Relaxed structures: Co3Sn7

One point defect at a time was put into Co3Sn7: Co vacancy; Sn vacancy (4-fold site); Sn vacancy (7-fold site). The perfect cell has 40 atoms. Its lattice was held, and the atoms relaxed.

Co3Sn7 (Im-3m), relaxed in r2SCAN:
{"group": "Im-3m", "cell": {"a": 9.167}, "sites": [["Co", "12e", 0, 0, 0.3469], ["Sn", "12d", 0, 0.25, 0.5], ["Sn", "16f", 0.1627, 0.1627, 0.1627]]}

Co3Sn7 (Im-3m), relaxed in PBEsol:
{"group": "Im-3m", "cell": {"a": 9.119}, "sites": [["Co", "12e", 0, 0, 0.3472], ["Sn", "12d", 0, 0.25, 0.5], ["Sn", "16f", 0.1627, 0.1627, 0.1627]]}

A neutral Co vacancy in Co3Sn7 (Im-3m), 40-atom cell, relaxed in r2SCAN:
{"group": "P4mm", "cell": {"a": 9.167, "c": 9.167}, "sites": [["Co", "1a", 0, 0, 0.6547], ["Co", "1b", 0.5, 0.5, 0.151], ["Co", "1b", 0.5, 0.5, 0.8482], ["Co", "4e", 0, 0.3486, 0.9975], ["Co", "4f", 0.155, 0.5, 0.5006], ["Sn", "2c", 0, 0.5, 0.2515], ["Sn", "2c", 0, 0.5, 0.7477], ["Sn", "4d", 0.1619, 0.1619, 0.1602], ["Sn", "4d", 0.1626, 0.1626, 0.8373], ["Sn", "4d", 0.3367, 0.3367, 0.3383], ["Sn", "4d", 0.3374, 0.3374, 0.6628], ["Sn", "4e", 0, 0.2526, 0.5021], ["Sn", "4f", 0.2488, 0.5, 0.0013]]}

A neutral Co vacancy in Co3Sn7 (Im-3m), 40-atom cell, relaxed in PBEsol:
{"group": "P4mm", "cell": {"a": 9.119, "c": 9.119}, "sites": [["Co", "1a", 0, 0, 0.655], ["Co", "1b", 0.5, 0.5, 0.1506], ["Co", "1b", 0.5, 0.5, 0.8484], ["Co", "4e", 0, 0.349, 0.9979], ["Co", "4f", 0.1544, 0.5, 0.5007], ["Sn", "2c", 0, 0.5, 0.2517], ["Sn", "2c", 0, 0.5, 0.7477], ["Sn", "4d", 0.1617, 0.1617, 0.1608], ["Sn", "4d", 0.1626, 0.1626, 0.8375], ["Sn", "4d", 0.3369, 0.3369, 0.3382], ["Sn", "4d", 0.3373, 0.3373, 0.6627], ["Sn", "4e", 0, 0.2511, 0.5014], ["Sn", "4f", 0.2489, 0.5, 0.001]]}

A neutral Sn vacancy (4-fold site) in Co3Sn7 (Im-3m), 40-atom cell, relaxed in r2SCAN:
{"group": "P-4m2", "cell": {"a": 9.167, "c": 9.167}, "sites": [["Co", "2g", 0, 0.5, 0.6075], ["Co", "2g", 0, 0.5, 0.9089], ["Co", "4j", 0, 0.152, 0.2499], ["Co", "4k", 0.3386, 0.5, 0.2656], ["Sn", "1a", 0, 0, 0], ["Sn", "1c", 0.5, 0.5, 0.5], ["Sn", "1d", 0, 0, 0.5], ["Sn", "4j", 0, 0.2534, 0.7537], ["Sn", "4k", 0.2655, 0.5, 0.7692], ["Sn", "8l", 0.16, 0.3388, 0.4188], ["Sn", "8l", 0.1655, 0.3384, 0.093]]}

A neutral Sn vacancy (4-fold site) in Co3Sn7 (Im-3m), 40-atom cell, relaxed in PBEsol:
{"group": "P-4m2", "cell": {"a": 9.119, "c": 9.119}, "sites": [["Co", "2g", 0, 0.5, 0.6071], ["Co", "2g", 0, 0.5, 0.9081], ["Co", "4j", 0, 0.1519, 0.2502], ["Co", "4k", 0.3403, 0.5, 0.2641], ["Sn", "1a", 0, 0, 0], ["Sn", "1c", 0.5, 0.5, 0.5], ["Sn", "1d", 0, 0, 0.5], ["Sn", "4j", 0, 0.253, 0.7535], ["Sn", "4k", 0.2639, 0.5, 0.768], ["Sn", "8l", 0.1604, 0.3388, 0.4184], ["Sn", "8l", 0.1653, 0.3383, 0.0927]]}

A neutral Sn vacancy (7-fold site) in Co3Sn7 (Im-3m), 40-atom cell, relaxed in r2SCAN:
{"group": "R3m", "cell": {"a": 12.964, "c": 15.877}, "sites": [["Co", "9b", 0.0973, 0.5487, 0.0476], ["Co", "9b", 0.1067, 0.5534, 0.5525], ["Co", "9b", 0.209, 0.4181, 0.7851], ["Co", "9b", 0.2187, 0.4374, 0.2782], ["Sn", "3a", 0, 0, 0.3089], ["Sn", "3a", 0, 0, 0.6591], ["Sn", "3a", 0, 0, 0.8397], ["Sn", "9b", 0.0952, 0.1904, 0.0811], ["Sn", "9b", 0.108, 0.216, 0.5481], ["Sn", "9b", 0.2147, 0.1074, 0.9523], ["Sn", "9b", 0.2184, 0.1092, 0.4341], ["Sn", "18c", 0.0801, 0.4119, 0.9171], ["Sn", "18c", 0.0887, 0.4199, 0.415]]}

A neutral Sn vacancy (7-fold site) in Co3Sn7 (Im-3m), 40-atom cell, relaxed in PBEsol:
{"group": "R3m", "cell": {"a": 12.897, "c": 15.795}, "sites": [["Co", "9b", 0.0965, 0.5483, 0.0471], ["Co", "9b", 0.1067, 0.5533, 0.5539], ["Co", "9b", 0.2092, 0.4184, 0.786], ["Co", "9b", 0.2188, 0.4376, 0.2784], ["Sn", "3a", 0, 0, 0.3017], ["Sn", "3a", 0, 0, 0.66], ["Sn", "3a", 0, 0, 0.8407], ["Sn", "9b", 0.0951, 0.1902, 0.0805], ["Sn", "9b", 0.1076, 0.2153, 0.5477], ["Sn", "9b", 0.2159, 0.108, 0.9526], ["Sn", "9b", 0.2171, 0.1086, 0.4327], ["Sn", "18c", 0.0787, 0.4108, 0.9173], ["Sn", "18c", 0.0888, 0.4202, 0.4157]]}
